Relaxed structures: MgCd3Zn2S6

The outermost plane of S on both faces of a (10-10) film of MgCd3Zn2S6 was replaced by O, Se or Te. The film has 24 atoms in its cell. They relaxed, at the in-plane lattice that an earlier step gave it.

A (10-10) film of MgCd3Zn2S6, about 12 Å thick ({11-20} on the underlying hexagonal axes), relaxed in PBEsol:
24
Lattice="6.8993 0 0 0 6.5342 0 0 0 23.1237" pbc="T T F"
S 0.142 0.998 6.305
S 4.576 3.969 6.554
Cd 5.024 6.323 6.916
Zn 6.522 3.018 7.123
Cd 1.121 0.049 8.395
S 3.477 0.869 8.544
Mg 3.412 3.324 8.584
S 1.03 4.047 8.633
S 0.007 0.985 10.48
Cd 4.59 0.028 10.642
Zn 6.871 3.315 10.608
S 4.623 4.033 10.649
Cd 1.141 0.028 12.481
Zn 3.421 3.315 12.515
S 1.173 4.033 12.474
S 3.457 0.985 12.643
Mg 6.862 3.324 14.539
S 4.48 4.047 14.49
S 0.028 0.869 14.579
Cd 4.57 0.049 14.729
Zn 3.072 3.018 16.001
Cd 1.574 6.323 16.208
S 1.127 3.969 16.569
S 3.592 0.998 16.819

A (10-10) film of MgCd3Zn2S6, about 12 Å thick ({11-20} on the underlying hexagonal axes), with O for the outermost S, relaxed in PBEsol:
24
Lattice="6.8993 0 0 0 6.5342 0 0 0 23.5139" pbc="T T F"
S 4.682 3.941 6.734
O 6.797 1.029 7.201
Cd 5.187 6.241 7.192
Zn 6.493 2.837 7.472
S 3.472 0.887 8.633
Cd 1.136 0.07 8.688
Mg 3.43 3.341 8.753
S 1.047 4.051 8.821
S 6.877 1.03 10.742
Cd 4.549 0.085 10.767
Zn 6.892 3.364 10.823
S 4.633 4.082 10.816
Cd 1.099 0.085 12.747
Zn 3.442 3.364 12.691
S 1.184 4.082 12.698
S 3.427 1.03 12.772
S 4.497 4.051 14.693
Cd 4.586 0.07 14.825
Mg 6.879 3.341 14.761
S 0.022 0.887 14.881
Zn 3.043 2.837 16.042
O 3.347 1.029 16.313
Cd 1.737 6.241 16.322
S 1.232 3.941 16.78

A (10-10) film of MgCd3Zn2S6, about 12 Å thick ({11-20} on the underlying hexagonal axes), with Se for the outermost S, relaxed in PBEsol:
24
Lattice="6.8993 0 0 0 6.5342 0 0 0 23.5139" pbc="T T F"
Se 0.202 0.985 6.32
S 4.552 3.971 6.751
Cd 4.993 6.336 7.097
Zn 6.526 3.064 7.29
Cd 1.118 0.047 8.571
S 3.479 0.865 8.759
Mg 3.407 3.32 8.785
S 1.025 4.046 8.833
S 0.011 0.976 10.663
Zn 6.865 3.306 10.801
S 4.619 4.024 10.849
Cd 4.598 0.018 10.851
Cd 1.148 0.018 12.663
Zn 3.415 3.306 12.713
S 1.17 4.024 12.665
S 3.461 0.976 12.851
Mg 6.857 3.32 14.729
S 4.475 4.046 14.681
S 0.029 0.865 14.755
Cd 4.567 0.047 14.943
Zn 3.076 3.064 16.224
Cd 1.543 6.336 16.417
S 1.102 3.971 16.763
Se 3.652 0.985 17.194

A (10-10) film of MgCd3Zn2S6, about 12 Å thick ({11-20} on the underlying hexagonal axes), with Te for the outermost S, relaxed in PBEsol:
24
Lattice="6.8993 0 0 0 6.5342 0 0 0 23.5139" pbc="T T F"
Te 0.28 0.969 6.065
S 4.513 3.972 6.754
Cd 4.941 6.353 7.067
Zn 6.532 3.14 7.246
Cd 1.121 0.043 8.542
S 3.485 0.859 8.787
Mg 3.399 3.312 8.796
S 1.017 4.046 8.84
S 0.024 0.963 10.644
Zn 6.856 3.29 10.798
Cd 4.615 0.003 10.87
S 4.615 4.011 10.856
Cd 1.165 0.003 12.644
Zn 3.406 3.29 12.716
S 1.165 4.011 12.657
S 3.473 0.963 12.87
S 0.036 0.859 14.727
Mg 6.848 3.312 14.718
S 4.467 4.046 14.674
Cd 4.57 0.043 14.972
Zn 3.082 3.14 16.268
Cd 1.491 6.353 16.447
S 1.063 3.972 16.76
Te 3.729 0.969 17.449
